Relaxed structures: Mg3TiTa3N8

One point defect at a time was put into Mg3TiTa3N8: Ta-on-Mg antisite; Mg interstitial. The perfect cell has 30 atoms. Its lattice was held, and the atoms relaxed.

A neutral Ta-on-Mg antisite in Mg3TiTa3N8 (R-3m), 30-atom cell, relaxed in r2SCAN:
{"group": "C2/m", "cell": {"a": 10.56, "b": 6.097, "c": 10.744, "beta": 109.13}, "sites": [["Mg", "2d", 0, 0.5, 0.5], ["Mg", "4e", 0.25, 0.25, 0], ["Mg", "4f", 0.25, 0.25, 0.5], ["N", "4i", 0.1204, 0, 0.3576], ["N", "4i", 0.1223, 0.5, 0.3713], ["N", "4i", 0.1248, 0.5, 0.8618], ["N", "4i", 0.127, 0, 0.8769], ["N", "8j", 0.1264, 0.2411, 0.1285], ["N", "8j", 0.135, 0.2551, 0.6406], ["Ta", "2a", 0, 0, 0], ["Ta", "4i", 0.2465, 0.5, 0.2447], ["Ta", "8j", 0.0014, 0.2501, 0.7518], ["Ti", "4i", 0.2465, 0.5, 0.7467]]}

A neutral Ta-on-Mg antisite in Mg3TiTa3N8 (R-3m), 30-atom cell, relaxed in PBEsol:
{"group": "C2/m", "cell": {"a": 10.517, "b": 6.072, "c": 10.723, "beta": 109.08}, "sites": [["Mg", "2d", 0, 0.5, 0.5], ["Mg", "4e", 0.25, 0.25, 0], ["Mg", "4f", 0.25, 0.25, 0.5], ["N", "4i", 0.1205, 0, 0.358], ["N", "4i", 0.1225, 0.5, 0.3712], ["N", "4i", 0.1253, 0.5, 0.8625], ["N", "4i", 0.1269, 0, 0.8771], ["N", "8j", 0.1259, 0.2416, 0.1281], ["N", "8j", 0.1347, 0.2547, 0.6403], ["Ta", "2a", 0, 0, 0], ["Ta", "4i", 0.2463, 0.5, 0.2445], ["Ta", "8j", 0.0018, 0.2503, 0.7517], ["Ti", "4i", 0.2474, 0.5, 0.7473]]}

A neutral Ta-on-Mg antisite in Mg3TiTa3N8 (R-3m), 30-atom cell, relaxed in r2SCAN+SOC:
{"group": "C2/m", "cell": {"a": 10.556, "b": 6.095, "c": 10.744, "beta": 109.12}, "sites": [["Mg", "2a", 0, 0, 0], ["Mg", "4e", 0.25, 0.25, 0], ["Mg", "4f", 0.25, 0.25, 0.5], ["N", "4i", 0.1203, 0.5, 0.8575], ["N", "4i", 0.1223, 0, 0.8713], ["N", "4i", 0.1247, 0, 0.3618], ["N", "4i", 0.1271, 0.5, 0.3769], ["N", "8j", 0.1264, 0.2588, 0.6285], ["N", "8j", 0.135, 0.245, 0.1406], ["Ta", "2d", 0, 0.5, 0.5], ["Ta", "4i", 0.2465, 0, 0.7447], ["Ta", "8j", 0.0014, 0.2499, 0.2518], ["Ti", "4i", 0.2466, 0, 0.2467]]}

A neutral Mg interstitial in Mg3TiTa3N8 (R-3m), 30-atom cell, relaxed in r2SCAN:
{"group": "R-3m", "cell": {"a": 6.097, "c": 30.453}, "sites": [["Mg", "3b", 0, 0, 0.5], ["Mg", "9d", 0, 0.5, 0.5], ["Mg", "9e", 0, 0.5, 0], ["N", "6c", 0, 0, 0.1234], ["N", "6c", 0, 0, 0.3752], ["N", "18h", 0.0021, 0.5011, 0.123], ["N", "18h", 0.0106, 0.5053, 0.3797], ["Ta", "18h", 0.0049, 0.5025, 0.7485], ["Ti", "6c", 0, 0, 0.2483]]}

A neutral Mg interstitial in Mg3TiTa3N8 (R-3m), 30-atom cell, relaxed in PBEsol:
{"group": "R-3m", "cell": {"a": 6.072, "c": 30.402}, "sites": [["Mg", "3a", 0, 0, 0], ["Mg", "9d", 0, 0.5, 0.5], ["Mg", "9e", 0, 0.5, 0], ["N", "6c", 0, 0, 0.1247], ["N", "6c", 0, 0, 0.3766], ["N", "18h", 0.0016, 0.5008, 0.6229], ["N", "18h", 0.0102, 0.5051, 0.8795], ["Ta", "18h", 0.0047, 0.5023, 0.2486], ["Ti", "6c", 0, 0, 0.2517]]}

A neutral Mg interstitial in Mg3TiTa3N8 (R-3m), 30-atom cell, relaxed in r2SCAN+SOC:
{"group": "R-3m", "cell": {"a": 6.095, "c": 30.453}, "sites": [["Mg", "3a", 0, 0, 0], ["Mg", "9d", 0, 0.5, 0.5], ["Mg", "9e", 0, 0.5, 0], ["N", "6c", 0, 0, 0.1248], ["N", "6c", 0, 0, 0.3766], ["N", "18h", 0.0022, 0.5011, 0.6229], ["N", "18h", 0.0106, 0.5053, 0.8797], ["Ta", "18h", 0.0049, 0.5025, 0.2485], ["Ti", "6c", 0, 0, 0.2517]]}
